Relaxed structures: ZrSiP2

The amount of Sn in ZrSiP2 was varied, by putting it in place of one Si atom in cells of 28 and 16 atoms. In each cell the atoms and the lattice relaxed.

ZrSiP2 (Pm), relaxed in r2SCAN:
{"group": "Pm", "cell": {"a": 3.719, "b": 3.637, "c": 5.347, "beta": 110.03}, "sites": [["P", "1a", 0.7317, 0, 0.415], ["P", "1b", 0.4221, 0.5, 0.8447], ["Si", "1b", 0.3469, 0.5, 0.4146], ["Zr", "1a", 0.0002, 0, 0.0008]]}

ZrSiP2 (Pm), relaxed in HSE06:
{"group": "Pm", "cell": {"a": 3.696, "b": 3.623, "c": 5.312, "beta": 110.2}, "sites": [["P", "1a", 0.7349, 0, 0.4169], ["P", "1b", 0.4207, 0.5, 0.845], ["Si", "1b", 0.3458, 0.5, 0.4131], ["Zr", "1a", 0.9995, 0, 0.0001]]}

ZrSiP2 (Pm), relaxed in HISS:
{"group": "Pm", "cell": {"a": 3.702, "b": 3.609, "c": 5.306, "beta": 110.12}, "sites": [["P", "1a", 0.7312, 0, 0.4152], ["P", "1b", 0.4204, 0.5, 0.8443], ["Si", "1b", 0.3503, 0.5, 0.4151], ["Zr", "1a", 0.9989, 0, 0.0005]]}

Sn substituting for Si in ZrSiP2 (Pm), 14.3% Sn, relaxed in r2SCAN:
28
Lattice="-7.4437 -3.6811 -0.0137 -5.6028 3.681 -5.0727 5.5634 -3.6825 -5.0542" pbc="T T T"
P -5.604 -1.853 -9.333
P -3.915 -3.845 -7.167
Si -9.867 -1.799 -7.171
Si -6.105 -1.832 -7.164
Sn -2.317 -1.842 -7.178
P -7.55 -0.007 -7.188
P -3.91 0.159 -7.176
P -0.091 -3.715 -7.137
Si 1.334 -1.838 -7.145
P -0.082 0.027 -7.122
Zr -5.61 -3.693 -5.06
Zr 1.828 -3.673 -5.084
Zr -9.332 0.001 -5.101
Zr -5.601 -0.001 -5.092
Zr -1.872 -3.739 -5.018
Zr -1.882 0.059 -5.019
P -7.456 1.842 -4.502
P -3.746 -5.535 -4.267
P -7.459 -1.826 -4.272
P -3.732 -1.848 -4.28
P -0.039 -1.829 -4.276
P -3.764 1.843 -4.271
P -5.682 -3.657 -2.102
Si -7.98 -1.876 -2.103
Si -4.239 -1.85 -2.116
Si -0.518 -1.846 -2.101
P -1.963 -0.023 -2.12
Zr -7.44 -3.678 -0.037

Sn substituting for Si in ZrSiP2 (Pm), 14.3% Sn, relaxed in PBEsol:
28
Lattice="-7.3127 -3.6669 0.017 -5.4831 3.6662 -4.9783 5.4862 -3.6683 -5.0065" pbc="T T T"
P -5.462 -1.845 -9.187
P -3.847 -3.84 -7.073
P -0.084 -3.722 -7.063
Sn -2.24 -1.835 -7.064
P -7.414 -0.005 -7.072
P -3.843 0.167 -7.081
Si -9.621 -1.795 -7.005
Si -5.926 -1.82 -7.011
Si 1.363 -1.835 -7.025
P -0.074 0.042 -7.048
Zr -5.498 -3.676 -4.956
Zr 1.807 -3.658 -5.009
Zr -9.155 -0.003 -4.975
Zr -5.489 -0.004 -4.982
Zr -1.827 -3.725 -4.939
Zr -1.84 0.06 -4.94
P -7.308 1.835 -4.435
P -3.661 -5.514 -4.203
P -7.305 -1.821 -4.192
P -3.641 -1.843 -4.214
P -0.024 -1.821 -4.23
P -3.679 1.836 -4.202
P -5.599 -3.649 -2.067
P -1.949 -0.015 -2.098
Si -7.786 -1.866 -2.015
Si -4.112 -1.852 -2.041
Si -0.471 -1.832 -2.045
Zr -7.315 -3.661 0.011

Sn substituting for Si in ZrSiP2 (Pm), 14.3% Sn, relaxed in HSE06:
28
Lattice="-7.4002 -3.668 -0.0053 -5.5644 3.6677 -5.0269 5.5365 -3.6695 -5.0211" pbc="T T T"
P -5.555 -1.846 -9.256
P -3.891 -3.834 -7.116
P -0.09 -3.709 -7.091
Si -9.796 -1.793 -7.097
Si -6.055 -1.824 -7.093
Sn -2.307 -1.835 -7.12
Si 1.329 -1.834 -7.084
P -7.504 -0.006 -7.13
P -0.08 0.031 -7.076
P -3.887 0.16 -7.123
Zr -5.57 -3.679 -5.011
Zr -1.855 -3.726 -4.978
Zr 1.822 -3.659 -5.042
Zr -9.271 -0.001 -5.045
Zr -5.56 -0.001 -5.039
Zr -1.866 0.06 -4.978
P -7.404 1.835 -4.464
P -3.715 -5.516 -4.232
P -7.404 -1.82 -4.233
P -3.698 -1.842 -4.242
P -0.032 -1.821 -4.246
P -3.733 1.836 -4.234
P -5.652 -3.644 -2.087
Si -7.925 -1.87 -2.071
Si -4.205 -1.846 -2.084
Si -0.512 -1.837 -2.077
P -1.958 -0.021 -2.108
Zr -7.395 -3.665 -0.022

Sn substituting for Si in ZrSiP2 (Pm), 14.3% Sn, relaxed in HISS:
28
Lattice="-7.4112 -3.6526 -0.0128 -5.578 3.6529 -5.0307 5.5397 -3.6541 -5.0131" pbc="T T T"
P -5.574 -1.838 -9.255
P -3.892 -3.812 -7.107
P -0.089 -3.685 -7.078
Si -9.833 -1.784 -7.114
Si -6.086 -1.818 -7.108
Sn -2.33 -1.828 -7.125
Si 1.308 -1.826 -7.09
P -7.513 -0.007 -7.128
P -0.08 0.027 -7.064
P -3.887 0.156 -7.116
Zr -9.285 0 -5.056
Zr -5.58 -3.665 -5.017
Zr -1.86 -3.707 -4.978
Zr 1.824 -3.644 -5.04
Zr -5.57 0 -5.048
Zr -1.869 0.056 -4.978
P -7.417 1.828 -4.459
P -3.724 -5.493 -4.231
P -7.42 -1.812 -4.236
P -3.709 -1.834 -4.24
P -0.034 -1.815 -4.239
P -3.742 1.829 -4.233
P -5.653 -3.627 -2.085
Si -7.955 -1.863 -2.088
Si -4.229 -1.835 -2.097
Si -0.528 -1.83 -2.086
P -1.952 -0.023 -2.102
Zr -7.402 -3.65 -0.034

Sn substituting for Si in ZrSiP2 (Pm), 25% Sn, relaxed in r2SCAN:
16
Lattice="1.8371 3.7181 -5.0857 -1.8371 3.7181 5.0858 5.6111 0 5.1064" pbc="T T T"
P 1.798 3.744 -2.067
Zr 3.706 3.72 -0.002
Zr 0.007 3.757 0.033
Zr 0.007 7.397 0.033
P 1.864 1.859 0.815
P 1.843 5.577 0.817
Si 1.388 1.859 2.993
Sn 5.174 1.859 2.993
P -0.039 3.692 3.019
P 3.574 3.849 2.97
Si 1.388 5.577 3.004
Si 5.071 5.577 3
Zr 1.869 3.716 5.084
P 3.741 5.577 5.696
P 3.751 1.859 5.905
P 1.737 3.587 8.056

Sn substituting for Si in ZrSiP2 (Pm), 25% Sn, relaxed in PBEsol:
16
Lattice="1.8264 3.7028 -5.0203 -1.8264 3.7028 5.0203 5.4893 0 5.0085" pbc="T T T"
P 1.75 3.747 -2.066
Zr -0.002 3.739 0.043
Zr 3.631 3.708 -0.005
Zr -0.002 7.37 0.043
P 1.831 1.851 0.783
P 1.811 5.554 0.792
Sn 5.077 1.851 2.933
P 3.47 3.85 2.894
Si 1.403 1.851 2.971
P -0.076 3.659 2.954
Si 1.368 5.554 2.982
Si 5.027 5.554 2.967
Zr 1.804 3.698 5.015
P 3.645 5.554 5.569
P 3.661 1.851 5.795
P 1.643 3.556 7.914

Sn substituting for Si in ZrSiP2 (Pm), 25% Sn, relaxed in HSE06:
16
Lattice="1.8341 3.7031 -5.0482 -1.8341 3.7031 5.0482 5.573 0 5.0582" pbc="T T T"
P 1.784 3.734 -2.061
Zr 0.009 3.74 0.035
Zr 3.688 3.705 -0.001
Zr 0.009 7.37 0.035
P 1.858 1.852 0.803
P 1.839 5.555 0.808
P 3.543 3.839 2.935
Si 1.384 1.852 2.977
Sn 5.126 1.852 2.96
P -0.05 3.672 2.987
Si 1.367 5.555 2.986
Si 5.05 5.555 2.98
Zr 1.854 3.702 5.047
P 3.718 5.555 5.639
P 3.728 1.852 5.853
P 1.709 3.567 7.983

Sn substituting for Si in ZrSiP2 (Pm), 25% Sn, relaxed in HISS:
16
Lattice="1.8307 3.6871 -5.0434 -1.8307 3.6871 5.0434 5.5871 0 5.0623" pbc="T T T"
P 1.793 3.713 -2.051
Zr 0.013 3.723 0.032
Zr 3.697 3.687 0
Zr 0.013 7.338 0.032
P 1.862 1.844 0.808
P 1.843 5.531 0.812
P 3.564 3.817 2.946
Si 1.371 1.844 2.966
Sn 5.125 1.844 2.959
P -0.037 3.661 2.993
Si 1.36 5.531 2.976
Si 5.042 5.531 2.973
Zr 1.866 3.687 5.043
P 3.733 5.531 5.651
P 3.741 1.844 5.858
P 1.733 3.557 7.99
